Crystal record: K2MnVF8 (P2/c)

The starting structure is that of CsVF4 (P2/c), with the V on one of its sites replaced by Mn, and Cs replaced by K.

VASP relaxed the atoms and the lattice in PBE+U, with PBE PAW potentials (F, K_sv, V_pv, Mn_pv), a 520 eV cutoff, Gaussian smearing of 0.05 eV, U = 3.25 eV on V d, U = 3.9 eV on Mn d and 4×4×3 k-points along the computed cell's own vectors. r2SCAN was run once at that geometry, with no U, from the same starting spins. The spins are collinear and spin–orbit coupling is left out, so no moment has an orbital part. An atom's moment is the part within a sphere round it, so the atoms' moments needn't add up to the cell's. In a test, such moments on V to Ni lay typically 0.2 to 0.4 μB from measured ordered moments. In a test, a search of spin orders like the one below ended with antiparallel spins for three in four known antiferromagnets, and with parallel ones for seven in eight ferromagnets.

Computing times, on virtual CPUs of a shared server
Method | k-points | Work | Runs | Total CPU time
PBE+U (VASP) | 4×4×3 | 1 cell of 24 atoms, relaxed | 5 | 22 h
r2SCAN (VASP) | 4×4×3 | 1 cell of 24 atoms, fixed geometry | 1 | 17 h
A total includes any relaxation, mostly from another method's geometry, and further runs for band edges, spin states, other properties or references, whose cells and meshes can differ.

The PBE+U formation energy is against the pure elements, each relaxed by the same method but with no U on V or Mn. It includes the fitted corrections of Wang et al. (2021) that the Materials Project uses: −0.462 eV for each F, −1.700 eV for each V and −1.668 eV for each Mn. In a test on known compounds, such values lay typically 0.05 eV per atom from measured enthalpies, and over 0.18 in one case of ten. It doesn't show whether the crystal is stable against other compounds.

The crystal is monoclinic, P2/c (No. 13), with a = 7.730 Å, b = 6.033 Å, c = 10.992 Å, β = 134.2°. These and the sites are of the conventional cell, and the computed one has 24 atoms.

Element | Site | Position | Spin moment in PBE+U (μB) | Spin moment in r2SCAN (μB)
F | 4g | 0.2441, 0.0944, 0.5012 | 0.01 | 0.02
F | 4g | 0.2790, 0.1034, 0.2616 | 0.03 | 0.03
F | 4g | 0.6159, 0.7037, 0.0720 | 0.00 | 0.00
F | 4g | 0.0093, 0.7107, 0.4518 | 0.00 | 0.02
K | 2e | 0, 0.4487, 1/4 | 0.00 | 0.00
K | 2f | 1/2, 0.4996, 1/4 | 0.00 | 0.00
V | 2d | 1/2, 0, 0 | 1.90 | 1.81
Mn | 2a | 0, 0, 0 | 3.86 | 3.83

Net spin moment of the 24-atom cell: PBE+U gives 12.00 μB, r2SCAN gives 12.00 μB
Formation energy: PBE+U gives −3.084 eV/atom
Volume: PBE+U gives 15.31 Å³ per atom

In PBE+U the state given has parallel spins, and a gap at the computed k-points. Its spins started with sizes of 3 μB on V and 5 μB on Mn. The crystal was first relaxed from a start with parallel spins, and two other patterns of signs were then tried at that geometry. The first state is the one given. The nearest other had antiparallel spins that cancel, and lay 2 meV per atom of Mn or V above it. So small a difference leaves the true order open. The relaxation kept the symmetry of the atoms and their starting spins. Any distortions of under 0.02 Å were then averaged out.